Relaxed structures: Ga3Al2BN6

In Ga3Al2BN6, every Ga atom was replaced by Sc or Y. Each began in the structure of Ga3Al2BN6, and the atoms and the lattice relaxed within its symmetry.

Sc3Al2BN6 (P3m1), held on the lattice of Ga3Al2BN6, relaxed in PBE (VASP):
{"group": "P3m1", "cell": {"a": 3.095, "c": 15.125}, "sites": [["Al", "1a", 0, 0, 0.1557], ["Al", "1c", "2/3", "1/3", 0.6879], ["B", "1a", 0, 0, 0.8388], ["N", "1a", 0, 0, 0.2754], ["N", "1a", 0, 0, 0.6512], ["N", "1a", 0, 0, 0.934], ["N", "1c", "2/3", "1/3", 0.1189], ["N", "1c", "2/3", "1/3", 0.4617], ["N", "1c", "2/3", "1/3", 0.8099], ["Sc", "1a", 0, 0, 0.5156], ["Sc", "1c", "2/3", "1/3", 0.3277], ["Sc", "1c", "2/3", "1/3", 0.9832]]}
